KBC7 (Amm2)

This crystal was modelled from CsBC7 (Amm2; itself made from CsC8 by substitution) by replacing Cs by K.

Method
The geometry is from PBEsol (VASP, 520 eV cutoff) under symmetry constraints. Single-point runs followed with the hybrid HSE06@PBE (GPAW). Values from the machine-learned potential PET-OMAD-S follow a separate relaxation.

Computing times, on virtual CPUs of a shared server
Method | k-points | One run
PBEsol (VASP) | 6×7×7 | not given
HSE06@PBE (GPAW) | 3×4×4 | 81 s on 2 CPUs
PET-OMAD-S | n/a | under 1 s on 1 CPU
One run is the wall time to compute the 9-atom cell from scratch, at fixed geometry with those k-points, plus any analysis of its bands, orbitals and charges, which differs between methods.

The formation energy's elemental references include diamond-cubic C.

Properties
Property | Method and value
Band gap (eV) | PBEsol gives 0.44, HSE06@PBE gives 0.67
Formation energy (eV/atom) | PBEsol gives −0.116, PET-OMAD-S gives −0.099
Volume per atom (Å³) | PBEsol gives 13.04, PET-OMAD-S gives 12.96
Bulk modulus (GPa) | PET-OMAD-S gives 99

In PBEsol the gap is nearly direct; the valence edge is mainly C p; the conduction edge is mainly C p and B p.

Stability
At 0 K, PET-OMAD-S finds no imaginary vibration in a supercell of 72 atoms.

Structure
The crystal is orthorhombic (Amm2). Its primitive cell in extended XYZ format, in Å:
9
Lattice="5.3043 0 0 0 -2.5262 -4.3782 0 2.5262 -4.3782" pbc="T T T"
B 0 0 -7.282
C 0 -1.248 -5.091
C 0 0 -1.451
C 0 -1.231 -3.654
C 0 1.248 -5.091
C 0 1.231 -3.654
C 0 0 -5.789
C 0 0 -2.921
K 2.652 0 -0.093